Crystal record: In5As2Sb3 (Imm2)

The starting structure is that of InSb (F-43m), with 2/5 of the Sb replaced by As in one ordered arrangement.

Structure relaxed by r2SCAN in our DFT code. Also run on that structure: the hybrid r2SCAN0 (VASP).

Computing times, on virtual CPUs of a shared AMD EPYC server
Method | k-points | One run
r2SCAN (our DFT code) | 7×7×7 | 2.7 min on 2 CPUs
MVS (VASP) | 7×7×7 | not given
r2SCAN0 (VASP) | 4×4×4 | not given
One run is the wall time to compute the 10-atom cell from scratch, at fixed geometry with those k-points, plus any analysis of its bands, orbitals and charges, which differs between methods.

Spin-orbit coupling is left out of the properties listed below, though the crystal holds Sb. For the thermal conductivity, force constants were fitted to randomly displaced supercells, with k-meshes of their own, for the phonons' Boltzmann equation with three-phonon, four-phonon and isotope scattering. The crystal is perfect, ordered and at its 0 K volume, and conduction and scattering by electrons are left out. With r2SCAN or PBEsol, half of about 90 measured crystals came within a fifth and nine in ten within a factor of 2, not counting the softest and most anharmonic, for which no value is given. Where a gap was too narrow for Born charges, long-range dipole forces are left out, which in tests changed a value by up to about 10%. A random alloy can conduct several times less than an ordered one, and tens of times less if its masses differ widely. A learned potential lacks long-range dipole forces, and is typically 10 to 25% from DFT. r2SCAN0 is a global hybrid on r2SCAN. r2SCAN0 typically makes a semiconductor's gap 0.7 eV too wide.

The crystal is orthorhombic (Imm2). Its primitive cell in fractional coordinates:
a, b, c = 4.511, 6.373, 11.927 Å; α, β, γ = 74.5°, 100.9°, 90°
As 0.597 0.6551 0.194
As 0.403 0.8491 0.806
In 0.1005 0.8816 0.2009
In 0.6928 0.3186 0.3857
In 0.3072 0.7043 0.6143
In 0.8995 0.0825 0.7991
In 0.5 0.5128 0
Sb 0.2005 0.0484 0.401
Sb 0.7995 0.4494 0.599
Sb 0 0.2483 0

At 0 K, r2SCAN finds no imaginary vibration at the zone centre.

Band gap (eV): r2SCAN gives 0.00, r2SCAN0 gives 0.82
Formation energy (eV/atom): r2SCAN gives −0.289
Volume per atom (Å³): r2SCAN gives 32.40
Mean lattice thermal conductivity at 300 K (W/(m K)): r2SCAN gives 11.1

It has no band gap in r2SCAN. PBEsol in our DFT code disagrees on the formation energy, giving −0.111 eV/atom. The machine-learned potential PET-OMAD-S disagrees on the formation energy, giving −0.114 eV/atom.

The measured band gap is 0.09 eV at 77 K (Lin et al., 2015; on samples of about this composition whose sites are disordered), while r2SCAN0 gives 0.82 eV.